Relaxed structures: YCu

One point defect at a time was put into YCu: Cu vacancy; Cu interstitial. The perfect cell has 32 atoms. Its lattice was held, and the atoms relaxed.

YCu (Pnma), relaxed in r2SCAN:
{"group": "Pnma", "cell": {"a": 7.189, "b": 4.485, "c": 5.33}, "sites": [["Cu", "4c", 0.0311, 0.25, 0.6222], ["Y", "4c", 0.1813, 0.25, 0.1325]]}

YCu (Pnma), relaxed in r2SCAN+rVV10:
{"group": "Pnma", "cell": {"a": 7.157, "b": 4.468, "c": 5.305}, "sites": [["Cu", "4c", 0.0313, 0.25, 0.622], ["Y", "4c", 0.181, 0.25, 0.1311]]}

A neutral Cu vacancy in YCu (Pnma), 32-atom cell, relaxed in r2SCAN:
31
Lattice="-7.1888 0 -5.3303 7.1888 0 -5.3303 0 -8.9701 -5.3303" pbc="T T T"
Y -1.313 -5.602 -11.386
Cu -3.377 -7.849 -11.304
Cu 3.822 -7.849 -11.311
Cu -3.832 -5.61 -9.993
Cu 3.37 -5.625 -10.009
Y -5.936 -7.849 -9.88
Y 1.323 -7.849 -9.923
Y 1.31 -3.39 -9.95
Y -2.301 -7.849 -8.707
Y 4.966 -7.849 -8.706
Cu -0.213 -5.626 -8.665
Cu 6.961 -5.537 -8.686
Y -2.3 -3.376 -8.716
Y 4.889 -3.351 -8.716
Cu -0.228 -1.19 -8.686
Cu 0.22 -7.849 -7.321
Y -4.898 -5.604 -7.289
Y 2.301 -5.627 -7.267
Cu 0.226 -3.38 -7.339
Cu -6.962 -3.348 -7.34
Y -4.888 -1.1 -7.267
Y 2.29 -1.124 -7.289
Y -1.313 -1.126 -6.056
Y -1.304 -5.6 -6.048
Cu -3.376 -3.366 -5.993
Cu 3.813 -3.362 -5.993
Y 5.885 -1.128 -6.048
Cu -3.832 -1.118 -4.663
Cu 3.37 -1.103 -4.679
Y 1.31 -3.338 -4.62
Cu -0.213 -1.101 -3.334

A neutral Cu vacancy in YCu (Pnma), 32-atom cell, relaxed in PBEsol:
31
Lattice="-7.0644 0 -5.3109 7.0644 0 -5.3109 0 -8.8345 -5.3109" pbc="T T T"
Cu -3.319 -7.73 -11.267
Cu 3.77 -7.73 -11.273
Y -1.288 -5.525 -11.347
Cu -3.774 -5.526 -9.956
Cu 3.308 -5.538 -9.967
Y 1.297 -7.73 -9.89
Y 1.286 -3.335 -9.916
Y -5.832 -7.73 -9.847
Y -2.257 -7.73 -8.677
Y 4.876 -7.73 -8.669
Cu 6.83 -5.464 -8.655
Y -2.26 -3.331 -8.682
Y 4.804 -3.295 -8.682
Cu -0.234 -1.162 -8.655
Cu -0.217 -5.539 -8.636
Cu 0.228 -7.73 -7.29
Y -4.818 -5.527 -7.262
Cu -6.835 -3.302 -7.308
Cu 0.23 -3.324 -7.308
Y 2.247 -1.099 -7.262
Y 2.261 -5.537 -7.245
Y -4.803 -1.089 -7.245
Y -1.278 -5.517 -6.023
Cu -3.308 -3.317 -5.975
Cu 3.756 -3.309 -5.975
Y -1.288 -1.1 -6.036
Y 5.787 -1.109 -6.023
Cu 3.308 -1.088 -4.656
Y 1.286 -3.291 -4.605
Cu -3.774 -1.1 -4.645
Cu -0.217 -1.087 -3.325

A neutral Cu vacancy in YCu (Pnma), 32-atom cell, relaxed in r2SCAN+rVV10:
31
Lattice="-7.1571 0 -5.3047 7.1571 0 -5.3047 0 -8.9363 -5.3047" pbc="T T T"
Cu 3.808 -7.819 -11.256
Y -1.306 -5.582 -11.328
Cu -3.363 -7.819 -11.249
Cu 3.355 -5.603 -9.959
Y 1.313 -7.819 -9.886
Cu -3.816 -5.589 -9.945
Y 1.304 -3.376 -9.906
Y -5.912 -7.819 -9.833
Y -2.29 -7.819 -8.661
Y 4.947 -7.819 -8.657
Y -2.291 -3.364 -8.67
Y 4.866 -3.338 -8.67
Cu -0.213 -5.605 -8.624
Cu 6.928 -5.517 -8.644
Cu -0.229 -1.185 -8.644
Cu 0.221 -7.819 -7.286
Y -4.878 -5.585 -7.258
Cu 0.228 -3.369 -7.304
Cu -6.929 -3.334 -7.304
Y 2.279 -1.117 -7.258
Y 2.291 -5.607 -7.237
Y -4.866 -1.095 -7.237
Y -1.298 -5.578 -6.016
Cu -3.361 -3.353 -5.965
Cu 3.796 -3.349 -5.965
Y -1.306 -1.12 -6.024
Y 5.859 -1.124 -6.016
Cu 3.355 -1.099 -4.655
Y 1.304 -3.326 -4.602
Cu -3.816 -1.114 -4.64
Cu -0.213 -1.097 -3.319

A neutral Cu interstitial in YCu (Pnma), 32-atom cell, relaxed in r2SCAN:
33
Lattice="-7.1888 0 -5.3303 7.1888 0 -5.3303 0 -8.9701 -5.3303" pbc="T T T"
Cu 0.195 -7.842 -12.635
Cu 3.841 -7.809 -11.354
Cu -3.386 -7.874 -11.325
Y -1.383 -5.606 -11.224
Cu -4.023 -5.606 -10.07
Y 1.305 -7.855 -9.951
Cu 3.416 -5.606 -10.036
Y 1.305 -3.357 -9.951
Y -5.88 -7.846 -9.938
Y -2.28 -8.155 -8.721
Y 4.899 -7.869 -8.683
Y 4.899 -3.343 -8.683
Y -2.28 -3.057 -8.721
Cu -0.124 -5.606 -8.622
Cu -0.178 -1.088 -8.65
Cu 6.902 -5.606 -8.54
Cu -2.495 -5.606 -8.291
Y 2.342 -5.606 -7.356
Cu 0.24 -7.862 -7.328
Cu -6.994 -3.371 -7.305
Cu 0.24 -3.351 -7.328
Y -4.917 -1.1 -7.278
Y 2.272 -1.142 -7.278
Y -5.014 -5.606 -7.229
Cu -3.348 -3.404 -6.024
Cu 3.803 -3.339 -5.995
Y -1.28 -1.145 -6.031
Y 5.908 -1.098 -6.031
Y -1.192 -5.606 -5.923
Cu -3.866 -1.173 -4.703
Cu 3.323 -1.069 -4.703
Y 1.308 -3.367 -4.608
Cu -0.178 -1.154 -3.319

A neutral Cu interstitial in YCu (Pnma), 32-atom cell, relaxed in PBEsol:
33
Lattice="-7.0644 0 -5.3109 7.0644 0 -5.3109 0 -8.8345 -5.3109" pbc="T T T"
Cu 0.15 -7.738 -12.567
Cu 3.8 -7.64 -11.396
Cu -3.332 -7.764 -11.324
Y -1.374 -5.522 -11.183
Cu -3.904 -5.522 -9.993
Cu 3.388 -5.522 -10.023
Y -5.749 -7.731 -9.874
Y 1.3 -7.745 -9.899
Y 1.3 -3.299 -9.899
Y -2.191 -7.968 -8.772
Y -2.191 -3.075 -8.772
Y 4.799 -7.764 -8.685
Y 4.799 -3.279 -8.685
Cu -0.202 -5.522 -8.577
Cu -0.176 -1.074 -8.635
Cu 6.702 -5.522 -8.494
Cu -2.601 -5.522 -7.961
Cu 0.281 -7.741 -7.291
Y 2.309 -5.522 -7.329
Cu -6.914 -3.305 -7.256
Cu 0.281 -3.302 -7.291
Y -4.816 -1.121 -7.255
Y 2.248 -1.088 -7.255
Y -5.073 -5.522 -7.149
Cu -3.265 -3.404 -6.085
Cu 3.732 -3.279 -6.013
Y -1.258 -1.163 -6.041
Y 5.806 -1.045 -6.041
Y -1.059 -5.522 -5.852
Cu -3.783 -1.16 -4.699
Cu 3.281 -1.048 -4.699
Y 1.316 -3.313 -4.563
Cu -0.176 -1.134 -3.324

A neutral Cu interstitial in YCu (Pnma), 32-atom cell, relaxed in r2SCAN+rVV10:
33
Lattice="-7.1571 0 -5.3047 7.1571 0 -5.3047 0 -8.9363 -5.3047" pbc="T T T"
Cu 0.181 -7.815 -12.569
Cu -3.374 -7.846 -11.282
Cu 3.832 -7.761 -11.327
Y -1.382 -5.585 -11.156
Cu -3.99 -5.585 -10.012
Cu 3.413 -5.585 -9.999
Y -5.845 -7.817 -9.886
Y 1.305 -7.827 -9.904
Y 1.305 -3.343 -9.904
Y -2.257 -8.109 -8.701
Y -2.257 -3.061 -8.701
Y 4.872 -7.843 -8.646
Cu -0.148 -5.585 -8.572
Y 4.872 -3.327 -8.646
Cu -0.176 -1.085 -8.613
Cu 6.849 -5.585 -8.487
Cu -2.524 -5.585 -8.162
Cu 0.247 -7.83 -7.292
Y 2.335 -5.585 -7.328
Cu -6.976 -3.355 -7.264
Cu 0.247 -3.34 -7.292
Y -5.032 -5.585 -7.186
Y -4.891 -1.105 -7.247
Y 2.266 -1.129 -7.247
Cu -3.325 -3.41 -6.023
Cu 3.783 -3.324 -5.978
Y -1.273 -1.151 -6.009
Y 5.884 -1.083 -6.009
Y -1.152 -5.585 -5.869
Cu -3.843 -1.174 -4.686
Cu 3.314 -1.06 -4.686
Y 1.312 -3.353 -4.582
Cu -0.176 -1.15 -3.308
